Relaxed structures: Cd2Hg3ZnS6

In Cd2Hg3ZnS6 at 4 GPa, every S atom was replaced by Se or Te. Each began in the structure of Cd2Hg3ZnS6, and the atoms and the lattice relaxed at 4 GPa within its symmetry.

Cd2Hg3ZnS6 (Cm), at 4 GPa, relaxed in HSE06 (VASP):
{"group": "Cm", "cell": {"a": 14.982, "b": 4.032, "c": 9.654, "beta": 105.4}, "sites": [["Cd", "2a", 0.1078, 0.5, 0.72], ["Cd", "2a", 0.2788, 0, 0.0611], ["Hg", "2a", 0.0536, 0.5, 0.1174], ["Hg", "2a", 0.2286, 0, 0.438], ["Hg", "2a", 0.389, 0.5, 0.772], ["S", "2a", 0.0098, 0, 0.6356], ["S", "2a", 0.0648, 0, 0.2756], ["S", "2a", 0.1786, 0.5, 0.9869], ["S", "2a", 0.2339, 0.5, 0.5947], ["S", "2a", 0.3613, 0, 0.3254], ["S", "2a", 0.402, 0, 0.9299], ["Zn", "2a", 0.4458, 0.5, 0.3895]]}

Cd2Hg3ZnSe6 (Cm), at 4 GPa, relaxed in HSE06 (VASP):
{"group": "Cm", "cell": {"a": 15.611, "b": 4.199, "c": 10.049, "beta": 105.5}, "sites": [["Cd", "2a", 0.1085, 0.5, 0.7209], ["Cd", "2a", 0.2784, 0, 0.0608], ["Hg", "2a", 0.0529, 0.5, 0.1166], ["Hg", "2a", 0.2286, 0, 0.4384], ["Hg", "2a", 0.3894, 0.5, 0.7718], ["Se", "2a", 0.0106, 0, 0.637], ["Se", "2a", 0.0654, 0, 0.2748], ["Se", "2a", 0.1784, 0.5, 0.9877], ["Se", "2a", 0.234, 0.5, 0.5947], ["Se", "2a", 0.3607, 0, 0.3249], ["Se", "2a", 0.4013, 0, 0.9293], ["Zn", "2a", 0.4457, 0.5, 0.3892]]}

Cd2Hg3ZnSe6 (Cm), at 4 GPa, relaxed in PBEsol (VASP):
{"group": "Cm", "cell": {"a": 15.503, "b": 4.161, "c": 9.989, "beta": 105.6}, "sites": [["Cd", "2a", 0.1079, 0.5, 0.7217], ["Cd", "2a", 0.2779, 0, 0.0606], ["Hg", "2a", 0.0521, 0.5, 0.1174], ["Hg", "2a", 0.2311, 0, 0.4379], ["Hg", "2a", 0.3886, 0.5, 0.7709], ["Se", "2a", 0.01, 0, 0.6362], ["Se", "2a", 0.0664, 0, 0.2769], ["Se", "2a", 0.1776, 0.5, 0.9878], ["Se", "2a", 0.2327, 0.5, 0.5943], ["Se", "2a", 0.3625, 0, 0.3238], ["Se", "2a", 0.4006, 0, 0.9295], ["Zn", "2a", 0.4465, 0.5, 0.3889]]}

Cd2Hg3ZnSe6 (Cm), at 4 GPa, relaxed in r2SCAN (VASP):
{"group": "Cm", "cell": {"a": 15.621, "b": 4.19, "c": 10.051, "beta": 105.68}, "sites": [["Cd", "2a", 0.1084, 0.5, 0.7233], ["Cd", "2a", 0.2782, 0, 0.062], ["Hg", "2a", 0.0504, 0.5, 0.1161], ["Hg", "2a", 0.2319, 0, 0.436], ["Hg", "2a", 0.3872, 0.5, 0.7685], ["Se", "2a", 0.0104, 0, 0.6376], ["Se", "2a", 0.0662, 0, 0.2763], ["Se", "2a", 0.1779, 0.5, 0.9897], ["Se", "2a", 0.2314, 0.5, 0.5924], ["Se", "2a", 0.3641, 0, 0.3252], ["Se", "2a", 0.3993, 0, 0.9279], ["Zn", "2a", 0.4485, 0.5, 0.391]]}

Cd2Hg3ZnTe6 (Cm), at 4 GPa, relaxed in HSE06 (VASP):
{"group": "Cm", "cell": {"a": 16.583, "b": 4.457, "c": 10.661, "beta": 105.7}, "sites": [["Cd", "2a", 0.1105, 0.5, 0.722], ["Cd", "2a", 0.2789, 0, 0.0605], ["Hg", "2a", 0.0524, 0.5, 0.1148], ["Hg", "2a", 0.2264, 0, 0.4382], ["Hg", "2a", 0.3904, 0.5, 0.7719], ["Te", "2a", 0.0119, 0, 0.64], ["Te", "2a", 0.0652, 0, 0.272], ["Te", "2a", 0.1785, 0.5, 0.9894], ["Te", "2a", 0.2351, 0.5, 0.5944], ["Te", "2a", 0.3584, 0, 0.3256], ["Te", "2a", 0.401, 0, 0.9279], ["Zn", "2a", 0.4453, 0.5, 0.3893]]}

Cd2Hg3ZnTe6 (Cm), at 4 GPa, relaxed in PBEsol (VASP):
{"group": "Cm", "cell": {"a": 16.45, "b": 4.42, "c": 10.573, "beta": 105.8}, "sites": [["Cd", "2a", 0.1102, 0.5, 0.7225], ["Cd", "2a", 0.2779, 0, 0.0602], ["Hg", "2a", 0.0512, 0.5, 0.1156], ["Hg", "2a", 0.2285, 0, 0.4384], ["Hg", "2a", 0.3907, 0.5, 0.7715], ["Te", "2a", 0.0119, 0, 0.6388], ["Te", "2a", 0.0659, 0, 0.2737], ["Te", "2a", 0.1776, 0.5, 0.9897], ["Te", "2a", 0.2346, 0.5, 0.5946], ["Te", "2a", 0.3598, 0, 0.3246], ["Te", "2a", 0.3999, 0, 0.9278], ["Zn", "2a", 0.4457, 0.5, 0.3886]]}

Cd2Hg3ZnTe6 (Cm), at 4 GPa, relaxed in r2SCAN (VASP):
{"group": "Cm", "cell": {"a": 16.596, "b": 4.456, "c": 10.662, "beta": 105.88}, "sites": [["Cd", "2a", 0.1117, 0.5, 0.7244], ["Cd", "2a", 0.279, 0, 0.0622], ["Hg", "2a", 0.0499, 0.5, 0.1135], ["Hg", "2a", 0.2272, 0, 0.4359], ["Hg", "2a", 0.3903, 0.5, 0.7691], ["Te", "2a", 0.0131, 0, 0.6403], ["Te", "2a", 0.0646, 0, 0.2721], ["Te", "2a", 0.1783, 0.5, 0.9919], ["Te", "2a", 0.2341, 0.5, 0.593], ["Te", "2a", 0.3605, 0, 0.327], ["Te", "2a", 0.3988, 0, 0.9258], ["Zn", "2a", 0.4466, 0.5, 0.3907]]}
